Relaxed structures: MgLa2RhO6

Films of MgLa2RhO6 with (010) faces were cut to different thicknesses. Each has the bulk's composition, and bare surfaces. The in-plane lattice was held at the bulk's, and all atoms relaxed.

MgLa2RhO6 (P21/c), spin-polarized, relaxed in r2SCAN:
{"group": "P2_1/c", "cell": {"a": 5.582, "b": 5.621, "c": 9.597, "beta": 125.21}, "sites": [["La", "4e", 0.2394, 0.0388, 0.7487], ["Mg", "2a", 0, 0, 0], ["O", "4e", 0.1674, 0.2113, 0.455], ["O", "4e", 0.253, 0.7176, 0.459], ["O", "4e", 0.332, 0.0162, 0.2537], ["Rh", "2d", 0.5, 0, 0.5]]}

MgLa2RhO6 (P21/c), spin-polarized, relaxed in PBEsol:
{"group": "P2_1/c", "cell": {"a": 5.525, "b": 5.591, "c": 9.579, "beta": 125.15}, "sites": [["La", "4e", 0.2587, 0.0431, 0.7496], ["Mg", "2a", 0, 0, 0], ["O", "4e", 0.1723, 0.018, 0.2532], ["O", "4e", 0.2572, 0.7073, 0.0436], ["O", "4e", 0.3387, 0.2141, 0.0438], ["Rh", "2d", 0.5, 0, 0.5]]}

The (010) surface of MgLa2RhO6 (P21/c), 5.6 Å film, spin-polarized, relaxed in r2SCAN:
20
Lattice="5.5817 0.0208 0 0.0189 7.8413 0 0 0 18.1887" pbc="T T F"
O 1.126 7.732 6.678
O 0.899 4.028 6.794
La 0.21 1.995 7.579
Rh 2.751 7.813 7.701
O 2.582 1.968 7.788
Mg 2.637 3.995 7.778
O 3.193 5.9 7.761
La 0.129 5.87 7.864
O 4.453 0.259 8.663
O 4.451 3.65 8.881
O 1.669 7.561 9.308
O 1.672 4.169 9.526
La 2.91 1.96 10.324
Mg 5.419 0.085 10.411
O 0.393 1.969 10.428
O 5.382 5.899 10.401
Rh 5.532 3.903 10.487
La 3.01 5.926 10.609
O 3.681 0.118 11.395
O 3.907 3.822 11.511

The (010) surface of MgLa2RhO6 (P21/c), 5.6 Å film, spin-polarized, relaxed in PBEsol:
20
Lattice="5.5252 0 0 -0.0104 7.8319 0 0 0 18.1887" pbc="T T F"
O 1.069 7.719 6.701
O 0.854 4.018 6.81
La 0.211 1.985 7.615
Rh 2.691 7.806 7.74
O 2.564 1.964 7.793
Mg 2.605 3.984 7.758
O 3.137 5.882 7.819
La 0.114 5.869 7.876
O 4.413 0.23 8.662
O 4.386 3.619 8.869
O 1.618 7.535 9.32
O 1.645 4.146 9.527
La 2.882 1.953 10.313
Mg 5.373 0.068 10.431
O 0.379 1.966 10.37
Rh 5.459 3.89 10.448
O 5.321 5.88 10.396
La 2.969 5.901 10.573
O 3.622 0.102 11.379
O 3.837 3.803 11.488

The (010) surface of MgLa2RhO6 (P21/c), 8.4 Å film, spin-polarized, relaxed in r2SCAN:
30
Lattice="5.5817 0.0208 0 0.0189 7.8413 0 0 0 20.9839" pbc="T T F"
O 1.047 7.728 6.708
O 0.798 4.024 6.791
La 0.099 2.001 7.61
O 3.167 5.917 7.572
Mg 2.598 4.013 7.697
Rh 2.692 7.799 7.684
O 2.483 1.966 7.791
La 5.592 5.863 7.891
O 4.349 0.267 8.818
O 4.369 3.672 8.873
O 1.699 7.55 9.328
O 1.606 4.252 9.41
La 2.837 1.985 10.244
O 0.398 1.964 10.435
Mg 0 0 10.492
Rh 0.009 3.921 10.492
O 5.203 5.898 10.549
La 2.764 5.877 10.74
O 3.995 3.61 11.574
O 3.901 0.312 11.656
O 1.231 4.19 12.111
O 1.252 7.595 12.166
La 0.008 1.999 13.093
O 3.117 5.896 13.193
Rh 2.908 0.063 13.3
Mg 3.003 3.849 13.287
O 2.433 1.945 13.411
La 5.502 5.861 13.374
O 4.802 3.838 14.193
O 4.553 0.134 14.275

The (010) surface of MgLa2RhO6 (P21/c), 8.4 Å film, spin-polarized, relaxed in PBEsol:
30
Lattice="5.5252 0 0 -0.0104 7.8319 0 0 0 20.9839" pbc="T T F"
O 1 7.714 6.745
O 0.765 4.014 6.804
La 0.102 2 7.639
O 3.125 5.911 7.581
Mg 2.573 4.001 7.691
Rh 2.647 7.787 7.715
O 2.471 1.952 7.794
La 0.002 5.828 7.918
O 4.321 0.253 8.821
O 4.325 3.658 8.872
O 1.602 4.228 9.413
O 1.669 7.525 9.351
La 2.809 1.989 10.235
O 0.394 1.964 10.429
Mg 0 0 10.492
Rh -0.005 3.916 10.492
O 5.121 5.868 10.555
La 2.706 5.843 10.749
O 3.846 0.307 11.633
O 3.913 3.604 11.571
O 1.189 4.174 12.112
O 1.194 7.579 12.163
La 5.513 2.004 13.066
O 3.044 5.88 13.19
Rh 2.868 0.045 13.269
Mg 2.942 3.831 13.293
La 5.413 5.832 13.345
O 2.39 1.921 13.403
O 4.514 0.118 14.239
O 4.749 3.818 14.18

The (010) surface of MgLa2RhO6 (P21/c), 11.2 Å film, spin-polarized, relaxed in r2SCAN:
40
Lattice="5.5817 0.0208 0 0.0189 7.8413 0 0 0 23.7792" pbc="T T F"
O 1.081 7.714 6.705
O 0.848 4.022 6.77
La 0.13 2.007 7.564
O 3.195 5.912 7.589
Mg 2.63 4.001 7.715
Rh 2.722 7.798 7.685
O 2.494 1.953 7.785
La 0.042 5.83 7.86
O 4.397 0.288 8.782
O 4.384 3.624 8.858
O 1.756 7.556 9.344
O 1.652 4.241 9.433
La 2.917 1.981 10.253
O 5.223 5.879 10.416
O 0.451 1.985 10.499
Rh 0.035 3.932 10.497
Mg 0.028 7.835 10.455
La 2.84 5.879 10.745
O 3.996 0.342 11.666
O 4.04 3.64 11.667
O 1.215 4.252 12.113
O 1.259 7.55 12.112
La 0.04 1.948 13.034
Rh 2.816 0.022 13.282
Mg 2.81 3.925 13.325
O 3.251 5.916 13.28
O 2.423 1.948 13.363
La 0.136 5.891 13.526
O 4.433 0.331 14.346
O 4.537 3.646 14.435
O 1.602 7.534 14.922
O 1.616 4.198 14.997
La 2.824 1.92 15.919
O 5.295 5.884 15.994
Mg 5.412 0.091 16.064
Rh 5.504 3.888 16.094
O 0.395 1.981 16.19
La 2.93 5.938 16.216
O 3.629 0.112 17.009
O 3.862 3.804 17.074

The (010) surface of MgLa2RhO6 (P21/c), 11.2 Å film, spin-polarized, relaxed in PBEsol:
40
Lattice="5.5252 0 0 -0.0104 7.8319 0 0 0 23.7792" pbc="T T F"
O 1.041 7.707 6.745
O 0.81 4.006 6.804
La 0.141 1.998 7.618
O 3.161 5.908 7.579
Mg 2.605 3.996 7.721
Rh 2.683 7.784 7.72
O 2.492 1.942 7.806
La 0.039 5.826 7.905
O 4.367 0.268 8.791
O 4.345 3.612 8.881
O 1.628 4.242 9.436
O 1.727 7.537 9.37
La 2.87 1.976 10.26
O 5.113 5.858 10.411
O 0.44 1.97 10.482
Rh 0.003 3.927 10.499
Mg 5.513 7.819 10.466
La 2.767 5.855 10.785
O 3.916 0.322 11.676
O 3.952 3.598 11.675
O 1.148 4.238 12.103
O 1.184 7.514 12.105
La 0.009 1.939 12.994
Rh 2.771 0.011 13.28
Mg 2.756 3.903 13.313
O 3.197 5.886 13.297
O 2.355 1.942 13.368
La 0.102 5.892 13.519
O 4.396 0.326 14.343
O 4.494 3.621 14.409
O 1.577 7.528 14.898
O 1.599 4.184 14.988
La 2.807 1.91 15.874
O 5.25 5.858 15.973
Mg 5.373 0.08 16.058
Rh 5.451 3.869 16.059
O 0.404 1.992 16.2
La 2.898 5.914 16.161
O 3.578 0.09 16.975
O 3.809 3.791 17.034
